Relaxed structures: MnAlGe

One point defect at a time was put into MnAlGe: Al vacancy; Mn-on-Ge antisite. The perfect cell has 24 atoms. Its lattice was held, and the atoms relaxed.

A neutral Al vacancy in MnAlGe (Pnma), 24-atom cell, spin-polarized, relaxed in r2SCAN (VASP):
23
Lattice="0 -6.2172 0 6.1821 -3.1086 0 0 3.1086 7.9976" pbc="T T T"
Al 3.85 -2.331 0.767
Ge 0.806 -5.44 0.914
Ge 0.886 -2.331 0.873
Ge 3.871 -5.44 1.013
Mn 5.455 -6.932 2.021
Mn 5.455 -3.948 2.021
Mn 2.353 -3.955 2.182
Mn 2.353 -0.708 2.182
Ge 3.976 -2.331 3.28
Al 0.857 -2.331 3.446
Al 0.65 0.777 3.485
Al 5.229 -6.781 4.701
Al 5.229 -4.1 4.701
Ge 2.364 -4.011 4.826
Ge 2.364 -0.652 4.826
Mn 0.848 -2.331 6.087
Mn 3.928 -2.331 6.084
Mn 0.605 0.777 6.122
Mn 3.82 -5.44 6.238
Ge 5.396 -3.933 7.337
Ge 5.396 -0.73 7.337
Al 2.32 -3.847 7.408
Al 2.32 -0.816 7.408

A neutral Al vacancy in MnAlGe (Pnma), 24-atom cell, spin-polarized, relaxed in PBEsol (VASP) (doubtful):
23
Lattice="0 -6.2035 0 6.172 -3.1017 0 0 3.1017 8.0116" pbc="T T T"
Ge 0.878 -2.326 0.823
Al 3.835 -2.326 0.795
Ge 0.774 -5.428 0.859
Ge 3.856 -5.428 1.436
Mn 5.472 -7.014 2.034
Mn 5.472 -3.842 2.034
Mn 2.281 -3.842 2.125
Mn 2.281 -0.811 2.125
Ge 3.938 -2.326 3.308
Al 0.793 -2.326 3.409
Al 0.731 0.775 3.443
Al 5.231 -6.795 4.708
Al 5.231 -4.061 4.708
Ge 2.371 -3.958 4.8
Ge 2.371 -0.694 4.8
Mn 3.895 -2.326 5.962
Mn 0.789 -2.326 6.106
Mn 0.736 0.775 6.143
Mn 3.797 -5.428 6.227
Ge 5.326 -3.844 7.354
Al 2.416 -3.733 7.436
Al 2.416 -0.92 7.436
Ge 5.326 -0.809 7.354

A neutral Mn-on-Ge antisite in MnAlGe (Pnma), 24-atom cell, spin-polarized, relaxed in r2SCAN (VASP):
24
Lattice="0 -6.2172 0 6.1821 -3.1086 0 0 3.1086 7.9976" pbc="T T T"
Ge 0.894 -5.44 0.741
Ge 0.77 -2.331 0.728
Al 3.884 -2.331 0.66
Al 3.823 -5.44 0.814
Mn 5.505 -7.069 1.917
Mn 5.505 -3.811 1.917
Mn 2.269 -3.772 2.011
Mn 2.269 -0.891 2.011
Ge 3.918 -2.331 3.189
Mn 3.892 -5.44 3.34
Al 0.668 -2.331 3.327
Al 0.875 0.777 3.311
Al 5.384 -7.038 4.692
Al 5.384 -3.843 4.692
Ge 2.322 -3.915 4.752
Ge 2.322 -0.748 4.752
Mn 3.871 -5.44 6.033
Mn 0.772 -2.331 6.011
Mn 3.818 -2.331 5.975
Mn 0.727 0.777 6.047
Ge 5.341 -3.861 7.232
Ge 5.341 -0.802 7.232
Al 2.317 -3.902 7.293
Al 2.317 -0.761 7.293

A neutral Mn-on-Ge antisite in MnAlGe (Pnma), 24-atom cell, spin-polarized, relaxed in PBEsol (VASP) (doubtful):
24
Lattice="0 -6.2035 0 6.172 -3.1017 0 0 3.1017 8.0116" pbc="T T T"
Al 3.844 -2.326 0.699
Ge 0.822 -5.428 0.769
Al 3.843 -5.428 0.757
Ge 0.821 -2.326 0.765
Mn 5.414 -6.977 1.955
Mn 2.324 -3.875 2.041
Mn 5.414 -3.879 1.955
Mn 2.324 -0.778 2.041
Ge 3.909 -2.326 3.218
Mn 3.895 -5.428 3.271
Al 0.732 -2.326 3.305
Al 0.777 0.775 3.298
Al 5.374 -6.973 4.717
Ge 2.317 -3.908 4.741
Al 5.374 -3.883 4.717
Ge 2.317 -0.744 4.741
Mn 3.842 -5.428 6.013
Mn 0.788 -2.326 6.018
Mn 3.845 -2.326 5.995
Mn 0.735 0.775 6.037
Al 2.314 -3.869 7.288
Ge 5.361 -3.875 7.255
Al 2.314 -0.783 7.288
Ge 5.361 -0.777 7.255
